Relaxed structures: Ti4CuAl3

Films of Ti4CuAl3 with (11-20) faces were cut to different thicknesses. Each has the bulk's composition, and bare surfaces. The in-plane lattice was held at the bulk's, and all atoms relaxed.

Ti4CuAl3 (R3m), relaxed in PBEsol:
{"group": "R3m", "cell": {"a": 2.849, "c": 53.653}, "sites": [["Al", "3a", 0, 0, 0.1211], ["Al", "3a", 0, 0, 0.379], ["Al", "3a", 0, 0, 0.8736], ["Cu", "3a", 0, 0, 0.7499], ["Ti", "3a", 0, 0, 0.0023], ["Ti", "3a", 0, 0, 0.2505], ["Ti", "3a", 0, 0, 0.4973], ["Ti", "3a", 0, 0, 0.6263]]}

The (11-20) surface of Ti4CuAl3 (R3m), 4.3 Å film, relaxed in r2SCAN:
24
Lattice="18.086 0.002 0 -0.455 4.9447 0 0 0 15.8493" pbc="T T F"
Ti -0.161 3.164 6.537
Ti 15.785 0.389 6.556
Al 11.069 1.579 6.551
Al 6.317 2.941 6.566
Ti 13.407 3.295 6.586
Ti 8.512 4.648 6.609
Al 1.964 4.835 6.567
Cu 4.362 1.419 6.773
Al 6.549 0.482 7.925
Ti 17.98 0.622 7.925
Ti 13.486 0.98 7.925
Ti 8.703 2.209 7.925
Al 2.195 2.363 7.925
Ti 15.791 2.746 7.925
Cu 4.152 3.898 7.925
Al 10.934 3.994 7.925
Cu 4.362 1.419 9.076
Ti 8.512 4.648 9.24
Ti 15.785 0.389 9.293
Al 11.069 1.579 9.298
Al 6.317 2.941 9.283
Ti -0.161 3.164 9.312
Ti 13.407 3.295 9.263
Al 1.964 4.835 9.283

The (11-20) surface of Ti4CuAl3 (R3m), 4.3 Å film, relaxed in PBEsol:
24
Lattice="17.9598 0.0007 0 -0.4521 4.9138 0 0 0 15.8493" pbc="T T F"
Al 11.007 1.572 6.538
Ti 15.671 0.396 6.568
Al 6.267 2.92 6.554
Ti -0.185 3.126 6.555
Ti 13.327 3.292 6.602
Ti 8.466 4.615 6.63
Al 1.945 4.791 6.556
Cu 4.326 1.403 6.769
Al 6.504 0.48 7.925
Ti 17.85 0.602 7.925
Ti 13.398 0.995 7.925
Ti 8.652 2.196 7.925
Al 2.168 2.336 7.925
Ti 15.67 2.746 7.925
Cu 4.118 3.866 7.925
Al 10.875 3.977 7.925
Cu 4.326 1.403 9.081
Ti 13.327 3.292 9.247
Ti 8.466 4.615 9.22
Ti 15.671 0.396 9.281
Al 11.007 1.572 9.311
Al 6.267 2.92 9.295
Ti -0.185 3.126 9.295
Al 1.945 4.791 9.293

The (11-20) surface of Ti4CuAl3 (R3m), 5.7 Å film, relaxed in r2SCAN (doubtful: the cells may differ in a second way, such as a distortion that only some of them made, so their differences needn't come from the stated change):
32
Lattice="18.086 0.002 0 -0.455 4.9447 0 0 0 17.274" pbc="T T F"
Ti 15.836 0.769 6.527
Ti -0.216 3.509 6.538
Al 11.101 1.241 6.645
Ti 13.359 3.011 6.553
Ti 8.48 4.371 6.553
Al 2.445 0.291 6.685
Al 6.323 2.638 6.694
Cu 4.15 3.939 6.937
Al 6.557 0.167 7.827
Cu 4.375 1.471 7.828
Al 2.189 2.772 7.817
Al 10.905 3.704 7.845
Ti 13.534 0.596 7.965
Ti 0.07 1.004 7.984
Ti 8.69 1.927 8.048
Ti 15.618 3.216 8.015
Ti 8.463 4.399 9.226
Ti 15.845 0.744 9.259
Ti 13.306 3.069 9.309
Ti -0.157 3.476 9.29
Al 11.133 1.231 9.429
Al 6.33 2.639 9.447
Cu 4.147 3.944 9.446
Al 2.417 0.3 9.457
Cu 4.378 1.467 10.337
Al 6.55 0.166 10.58
Al 2.218 2.763 10.589
Al 10.874 3.713 10.629
Ti 13.587 0.539 10.721
Ti 0.011 1.036 10.736
Ti 8.707 1.898 10.721
Ti 15.609 3.242 10.747

The (11-20) surface of Ti4CuAl3 (R3m), 5.7 Å film, relaxed in PBEsol (doubtful: the cells may differ in a second way, such as a distortion that only some of them made, so their differences needn't come from the stated change):
32
Lattice="17.9598 0.0007 0 -0.4521 4.9138 0 0 0 17.274" pbc="T T F"
Ti 15.719 0.783 6.552
Al 11.04 1.246 6.621
Ti 13.288 3.031 6.584
Ti -0.241 3.476 6.572
Ti 8.432 4.32 6.59
Al 2.42 0.286 6.662
Al 6.274 2.594 6.668
Cu 4.118 3.903 6.941
Al 6.52 0.145 7.839
Cu 4.341 1.447 7.832
Al 2.164 2.748 7.826
Al 10.838 3.691 7.846
Ti 13.442 0.628 7.967
Ti 0.06 0.981 7.985
Ti 8.638 1.903 8.033
Ti 15.501 3.219 8.021
Ti 8.412 4.36 9.241
Ti 15.727 0.763 9.254
Ti 13.216 3.085 9.307
Ti -0.166 3.438 9.289
Al 2.39 0.291 9.448
Al 11.064 1.234 9.428
Al 6.294 2.602 9.435
Cu 4.115 3.904 9.442
Cu 4.345 1.446 10.333
Al 6.5 0.137 10.606
Al 2.194 2.743 10.612
Ti 13.514 0.574 10.69
Ti -0.015 1.019 10.702
Ti 8.658 1.863 10.684
Ti 15.493 3.24 10.722
Al 10.814 3.703 10.653

The (11-20) surface of Ti4CuAl3 (R3m), 7.1 Å film, relaxed in r2SCAN:
40
Lattice="18.086 0.002 0 -0.455 4.9447 0 0 0 18.6987" pbc="T T F"
Ti 15.802 0.767 6.492
Al 11.065 1.638 6.547
Ti -0.213 2.905 6.479
Ti 13.269 3.485 6.461
Ti 8.555 4.626 6.544
Al 6.321 2.915 6.672
Al 2.059 4.607 6.657
Cu 4.399 1.296 6.981
Ti 0.061 0.324 7.888
Al 6.588 0.423 7.924
Ti 13.499 1.154 7.884
Al 2.207 2.147 7.918
Ti 15.576 3.24 7.894
Cu 4.172 3.762 7.884
Al 10.888 4.093 7.888
Ti 8.717 2.181 7.981
Ti 15.827 0.776 9.349
Cu 4.397 1.255 9.349
Al 11.103 1.631 9.349
Ti -0.138 2.83 9.349
Al 6.292 2.925 9.349
Ti 13.244 3.623 9.349
Al 2.031 4.581 9.349
Ti 8.49 4.652 9.349
Ti 8.717 2.181 10.718
Ti 0.061 0.324 10.811
Al 6.588 0.423 10.774
Ti 13.499 1.154 10.815
Al 2.207 2.147 10.78
Ti 15.576 3.24 10.805
Cu 4.172 3.762 10.814
Al 10.888 4.093 10.811
Cu 4.399 1.296 11.718
Al 6.321 2.915 12.027
Al 2.059 4.607 12.042
Ti 15.802 0.767 12.207
Al 11.065 1.638 12.151
Ti -0.213 2.905 12.22
Ti 13.269 3.485 12.238
Ti 8.555 4.626 12.155

The (11-20) surface of Ti4CuAl3 (R3m), 7.1 Å film, relaxed in PBEsol:
40
Lattice="17.9598 0.0007 0 -0.4521 4.9138 0 0 0 18.6987" pbc="T T F"
Ti 15.696 0.766 6.527
Al 11.003 1.647 6.543
Ti -0.244 2.866 6.528
Ti 13.211 3.469 6.498
Al 2.031 4.566 6.639
Ti 8.501 4.608 6.606
Al 6.266 2.894 6.651
Cu 4.36 1.28 6.972
Ti 0.06 0.291 7.908
Al 6.536 0.432 7.924
Ti 13.413 1.144 7.895
Al 2.181 2.115 7.912
Ti 15.459 3.227 7.912
Cu 4.135 3.732 7.901
Al 10.834 4.073 7.896
Ti 8.658 2.19 7.992
Ti 15.723 0.783 9.349
Cu 4.361 1.262 9.349
Al 11.034 1.623 9.349
Ti -0.145 2.793 9.349
Al 6.245 2.922 9.349
Ti 13.153 3.587 9.349
Al 2.021 4.538 9.349
Ti 8.434 4.643 9.349
Ti 8.658 2.19 10.707
Ti 0.06 0.291 10.791
Al 6.536 0.432 10.774
Ti 13.413 1.144 10.804
Al 2.181 2.115 10.786
Ti 15.459 3.227 10.787
Cu 4.135 3.732 10.798
Al 10.834 4.073 10.803
Cu 4.36 1.28 11.726
Al 6.266 2.894 12.048
Al 2.031 4.566 12.059
Ti 8.501 4.608 12.093
Ti 15.696 0.766 12.172
Al 11.003 1.647 12.156
Ti -0.244 2.866 12.17
Ti 13.211 3.469 12.201
